Relaxed structures: Ba3SiO5

In Ba3SiO5, one Si atom in 4 was replaced by Cr, Fe or Nb. All runs used one cell of 36 atoms, in which the atoms and the lattice relaxed.

Cr substituting for Si in Ba3SiO5 (I4/mcm), 1 in 4, spin-polarized, relaxed in r2SCAN:
{"group": "P-42m", "cell": {"a": 7.297, "c": 11.384}, "sites": [["Ba", "2e", 0, 0.5, 0], ["Ba", "2f", 0, 0.5, 0.5], ["Ba", "4n", 0.1831, 0.1831, 0.7525], ["Ba", "4n", 0.3195, 0.3195, 0.2474], ["Cr", "1c", 0, 0, 0.5], ["O", "4m", 0, 0.5, 0.2478], ["O", "4n", 0.1272, 0.1272, 0.0866], ["O", "4n", 0.1353, 0.1353, 0.4057], ["O", "4n", 0.3727, 0.3727, 0.9137], ["O", "4n", 0.3727, 0.3727, 0.587], ["Si", "1a", 0, 0, 0], ["Si", "1b", 0.5, 0.5, 0.5], ["Si", "1d", 0.5, 0.5, 0]]}

Cr substituting for Si in Ba3SiO5 (I4/mcm), 1 in 4, spin-polarized, relaxed in PBEsol:
{"group": "P-42m", "cell": {"a": 7.213, "c": 11.325}, "sites": [["Ba", "2e", 0, 0.5, 0], ["Ba", "2f", 0, 0.5, 0.5], ["Ba", "4n", 0.1824, 0.1824, 0.7524], ["Ba", "4n", 0.32, 0.32, 0.2476], ["Cr", "1c", 0, 0, 0.5], ["O", "4m", 0, 0.5, 0.2478], ["O", "4n", 0.129, 0.129, 0.0876], ["O", "4n", 0.1363, 0.1363, 0.4052], ["O", "4n", 0.3708, 0.3708, 0.5879], ["O", "4n", 0.3708, 0.3708, 0.9128], ["Si", "1a", 0, 0, 0], ["Si", "1b", 0.5, 0.5, 0.5], ["Si", "1d", 0.5, 0.5, 0]]}

Cr substituting for Si in Ba3SiO5 (I4/mcm), 1 in 4, spin-polarized, relaxed in r2SCAN+rVV10:
{"group": "P-42m", "cell": {"a": 7.249, "c": 11.352}, "sites": [["Ba", "2e", 0, 0.5, 0], ["Ba", "2f", 0, 0.5, 0.5], ["Ba", "4n", 0.1821, 0.1821, 0.7524], ["Ba", "4n", 0.3205, 0.3205, 0.2474], ["Cr", "1c", 0, 0, 0.5], ["O", "4m", 0, 0.5, 0.2479], ["O", "4n", 0.128, 0.128, 0.0867], ["O", "4n", 0.1362, 0.1362, 0.4057], ["O", "4n", 0.3718, 0.3718, 0.9137], ["O", "4n", 0.3719, 0.3719, 0.5871], ["Si", "1a", 0, 0, 0], ["Si", "1b", 0.5, 0.5, 0.5], ["Si", "1d", 0.5, 0.5, 0]]}

Fe substituting for Si in Ba3SiO5 (I4/mcm), 1 in 4, spin-polarized, relaxed in r2SCAN:
{"group": "P-42m", "cell": {"a": 7.286, "c": 11.407}, "sites": [["Ba", "2e", 0, 0.5, 0], ["Ba", "2f", 0, 0.5, 0.5], ["Ba", "4n", 0.1818, 0.1818, 0.7516], ["Ba", "4n", 0.3203, 0.3203, 0.2465], ["Fe", "1c", 0, 0, 0.5], ["O", "4m", 0, 0.5, 0.2488], ["O", "4n", 0.1274, 0.1274, 0.0864], ["O", "4n", 0.1332, 0.1332, 0.4005], ["O", "4n", 0.3722, 0.3722, 0.5864], ["O", "4n", 0.3725, 0.3725, 0.9139], ["Si", "1a", 0, 0, 0], ["Si", "1b", 0.5, 0.5, 0.5], ["Si", "1d", 0.5, 0.5, 0]]}

Fe substituting for Si in Ba3SiO5 (I4/mcm), 1 in 4, spin-polarized, relaxed in PBEsol:
{"group": "P-42m", "cell": {"a": 7.204, "c": 11.342}, "sites": [["Ba", "2e", 0, 0.5, 0], ["Ba", "2f", 0, 0.5, 0.5], ["Ba", "4n", 0.181, 0.181, 0.7511], ["Ba", "4n", 0.3209, 0.3209, 0.2466], ["Fe", "1c", 0, 0, 0.5], ["O", "4m", 0, 0.5, 0.2491], ["O", "4n", 0.1293, 0.1293, 0.0874], ["O", "4n", 0.1339, 0.1339, 0.3999], ["O", "4n", 0.3702, 0.3702, 0.5872], ["O", "4n", 0.3706, 0.3706, 0.9129], ["Si", "1a", 0, 0, 0], ["Si", "1b", 0.5, 0.5, 0.5], ["Si", "1d", 0.5, 0.5, 0]]}

Fe substituting for Si in Ba3SiO5 (I4/mcm), 1 in 4, spin-polarized, relaxed in r2SCAN+rVV10:
{"group": "P-42m", "cell": {"a": 7.239, "c": 11.376}, "sites": [["Ba", "2e", 0, 0.5, 0], ["Ba", "2f", 0, 0.5, 0.5], ["Ba", "4n", 0.1809, 0.1809, 0.7515], ["Ba", "4n", 0.3213, 0.3213, 0.2465], ["Fe", "1c", 0, 0, 0.5], ["O", "4m", 0, 0.5, 0.2488], ["O", "4n", 0.1282, 0.1282, 0.0865], ["O", "4n", 0.134, 0.134, 0.4005], ["O", "4n", 0.3713, 0.3713, 0.5864], ["O", "4n", 0.3716, 0.3716, 0.9139], ["Si", "1a", 0, 0, 0], ["Si", "1b", 0.5, 0.5, 0.5], ["Si", "1d", 0.5, 0.5, 0]]}

Nb substituting for Si in Ba3SiO5 (I4/mcm), 1 in 4, spin-polarized, relaxed in r2SCAN:
{"group": "P-42m", "cell": {"a": 7.297, "c": 11.591}, "sites": [["Ba", "2e", 0, 0.5, 0], ["Ba", "2f", 0, 0.5, 0.5], ["Ba", "4n", 0.1832, 0.1832, 0.7576], ["Ba", "4n", 0.3224, 0.3224, 0.2434], ["Nb", "1c", 0, 0, 0.5], ["O", "4m", 0, 0.5, 0.2461], ["O", "4n", 0.1276, 0.1276, 0.0848], ["O", "4n", 0.1364, 0.1364, 0.3927], ["O", "4n", 0.3719, 0.3719, 0.5852], ["O", "4n", 0.3727, 0.3727, 0.9154], ["Si", "1a", 0, 0, 0], ["Si", "1b", 0.5, 0.5, 0.5], ["Si", "1d", 0.5, 0.5, 0]]}

Nb substituting for Si in Ba3SiO5 (I4/mcm), 1 in 4, spin-polarized, relaxed in PBEsol:
{"group": "P-42m", "cell": {"a": 7.214, "c": 11.525}, "sites": [["Ba", "2e", 0, 0.5, 0], ["Ba", "2f", 0, 0.5, 0.5], ["Ba", "4n", 0.1829, 0.1829, 0.7576], ["Ba", "4n", 0.3231, 0.3231, 0.2435], ["Nb", "1c", 0, 0, 0.5], ["O", "4m", 0, 0.5, 0.2461], ["O", "4n", 0.1294, 0.1294, 0.0859], ["O", "4n", 0.1383, 0.1383, 0.3935], ["O", "4n", 0.37, 0.37, 0.5863], ["O", "4n", 0.3707, 0.3707, 0.9145], ["Si", "1a", 0, 0, 0], ["Si", "1b", 0.5, 0.5, 0.5], ["Si", "1d", 0.5, 0.5, 0]]}

Nb substituting for Si in Ba3SiO5 (I4/mcm), 1 in 4, spin-polarized, relaxed in r2SCAN+rVV10:
{"group": "P-42m", "cell": {"a": 7.249, "c": 11.554}, "sites": [["Ba", "2e", 0, 0.5, 0], ["Ba", "2f", 0, 0.5, 0.5], ["Ba", "4n", 0.1825, 0.1825, 0.7576], ["Ba", "4n", 0.3235, 0.3235, 0.2435], ["Nb", "1c", 0, 0, 0.5], ["O", "4m", 0, 0.5, 0.2465], ["O", "4n", 0.1284, 0.1284, 0.085], ["O", "4n", 0.1375, 0.1375, 0.393], ["O", "4n", 0.3711, 0.3711, 0.5854], ["O", "4n", 0.3718, 0.3718, 0.9155], ["Si", "1a", 0, 0, 0], ["Si", "1b", 0.5, 0.5, 0.5], ["Si", "1d", 0.5, 0.5, 0]]}
